Crystal record: Cu4Mn2SnPtS8 (Amm2)

Cu4Mn2SnPtS8 was derived from Cu2MnSnS4 (I-42m) by replacing 50% of the Sn by Pt in an ordered pattern.

PBEsol: plane-wave DFT (GPAW), gave the structure
MACE-MPA-0: machine-learned potential, relaxed for itself

Computing times, on virtual CPUs of a shared server
Method | k-points | One run
PBEsol (GPAW) | 5×5×4 | 5.1 min on 8 CPUs
MACE-MPA-0 | n/a | under 1 s on 1 CPU
One run is the wall time to compute the 16-atom cell from scratch, at fixed geometry with those k-points, plus any analysis of its bands, orbitals and charges, which differs between methods.

The formation energy's elemental references include antiferromagnetic fcc Mn and the S8 molecule. Bulk Cu4Mn2SnPtS8 was computed with parallel spins. At its relaxed geometry under PBEsol, one antiparallel start ends about 35 meV per magnetic atom higher, and no other order was tried. The k-mesh alone changes the proportions of a cell here by 2.7%, so axial ratios and single lattice constants are uncertain by about that much.

{"space_group": "Amm2 (No. 38)", "abc_angstrom": [7.485, 7.499, 10.542], "angles": [90, 90, 90], "sites": [["S", "4d", 0, 0.2606, 0.373], ["S", "4e", 0.5, 0.236, 0.3668], ["S", "4c", 0.2525, 0, 0.6246], ["S", "4c", 0.232, 0, 0.1364], ["Mn", "2a", 0, 0, 0.9928], ["Mn", "2b", 0.5, 0, 0.5093], ["Cu", "8f", 0.2466, 0.2586, 0.2501], ["Pt", "2a", 0, 0, 0.4927], ["Sn", "2b", 0.5, 0, 0.0032]]}

Method | Formation energy (eV/atom) | Spin moment per atom (μB) | Volume per atom (Å³) | Bulk modulus (GPa)
PBEsol | −0.339 | 0.40 | 18.49 | n/a
MACE-MPA-0 | −0.360 | n/a | 19.55 | 69

It has no band gap in PBEsol, and the states at the Fermi level are mainly Mn d, S p and Cu d.

At 0 K, MACE-MPA-0 finds no imaginary vibration in a supercell of 64 atoms. Its PBEsol energy of mixing from Cu2MnSnS4 and Cu2MnPtS4 in the I-42m structure is +8 meV/atom.